Relaxed structures: MgTaPtAu

In MgTaPtAu, every Pt atom was replaced by Co or Pd. Each began in the structure of MgTaPtAu, and the atoms and the lattice relaxed within its symmetry.

MgTaPtAu (P4mm), relaxed in r2SCAN (VASP):
{"group": "P4mm", "cell": {"a": 2.92, "c": 7.771}, "sites": [["Au", "1b", 0.5, 0.5, 0.7534], ["Mg", "1a", 0, 0, 0.0089], ["Pt", "1b", 0.5, 0.5, 0.2469], ["Ta", "1a", 0, 0, 0.4907]]}

MgTaPtAu (P4mm), relaxed in PBEsol (VASP):
{"group": "P4mm", "cell": {"a": 2.897, "c": 7.791}, "sites": [["Au", "1b", 0.5, 0.5, 0.7508], ["Mg", "1a", 0, 0, 0.0088], ["Pt", "1b", 0.5, 0.5, 0.2495], ["Ta", "1a", 0, 0, 0.4909]]}

MgTaPtAu (P4mm), relaxed in SCAN+rVV10 (VASP):
{"group": "P4mm", "cell": {"a": 2.869, "c": 7.733}, "sites": [["Au", "1b", 0.5, 0.5, 0.7535], ["Mg", "1a", 0, 0, 0.0084], ["Pt", "1b", 0.5, 0.5, 0.2473], ["Ta", "1a", 0, 0, 0.4909]]}

MgTaCoAu (P4mm), relaxed in PBEsol (VASP):
{"group": "P4mm", "cell": {"a": 2.965, "c": 7.038}, "sites": [["Au", "1b", 0.5, 0.5, 0.7518], ["Co", "1b", 0.5, 0.5, 0.2654], ["Mg", "1a", 0, 0, 0.0199], ["Ta", "1a", 0, 0, 0.4629]]}

MgTaCoAu (P4mm), relaxed in SCAN+rVV10 (VASP):
{"group": "P4mm", "cell": {"a": 2.953, "c": 6.961}, "sites": [["Au", "1b", 0.5, 0.5, 0.7549], ["Co", "1b", 0.5, 0.5, 0.2646], ["Mg", "1a", 0, 0, 0.0161], ["Ta", "1a", 0, 0, 0.4644]]}

MgTaPdAu (P4mm), relaxed in PBEsol (VASP):
{"group": "P4mm", "cell": {"a": 2.914, "c": 7.685}, "sites": [["Au", "1b", 0.5, 0.5, 0.7525], ["Mg", "1a", 0, 0, 0.0088], ["Pd", "1b", 0.5, 0.5, 0.2472], ["Ta", "1a", 0, 0, 0.4915]]}

MgTaPdAu (P4mm), relaxed in SCAN+rVV10 (VASP):
{"group": "P4mm", "cell": {"a": 2.899, "c": 7.622}, "sites": [["Au", "1b", 0.5, 0.5, 0.7553], ["Mg", "1a", 0, 0, 0.0065], ["Pd", "1b", 0.5, 0.5, 0.2451], ["Ta", "1a", 0, 0, 0.4932]]}

MgTaCoAu (P4mm), held on the lattice of MgTaPtAu, relaxed in r2SCAN (VASP):
{"group": "P4mm", "cell": {"a": 2.919, "c": 7.776}, "sites": [["Au", "1b", 0.5, 0.5, 0.7428], ["Co", "1b", 0.5, 0.5, 0.2694], ["Mg", "1a", 0, 0, 0.0275], ["Ta", "1a", 0, 0, 0.4602]]}

MgTaCoAu (P4mm), held on the lattice of MgTaPtAu, relaxed in PBEsol (VASP):
{"group": "P4mm", "cell": {"a": 2.897, "c": 7.789}, "sites": [["Au", "1b", 0.5, 0.5, 0.7411], ["Co", "1b", 0.5, 0.5, 0.2706], ["Mg", "1a", 0, 0, 0.0272], ["Ta", "1a", 0, 0, 0.461]]}

MgTaCoAu (P4mm), held on the lattice of MgTaPtAu, relaxed in SCAN+rVV10 (VASP):
{"group": "P4mm", "cell": {"a": 2.869, "c": 7.733}, "sites": [["Au", "1b", 0.5, 0.5, 0.7456], ["Co", "1b", 0.5, 0.5, 0.2693], ["Mg", "1a", 0, 0, 0.023], ["Ta", "1a", 0, 0, 0.4621]]}
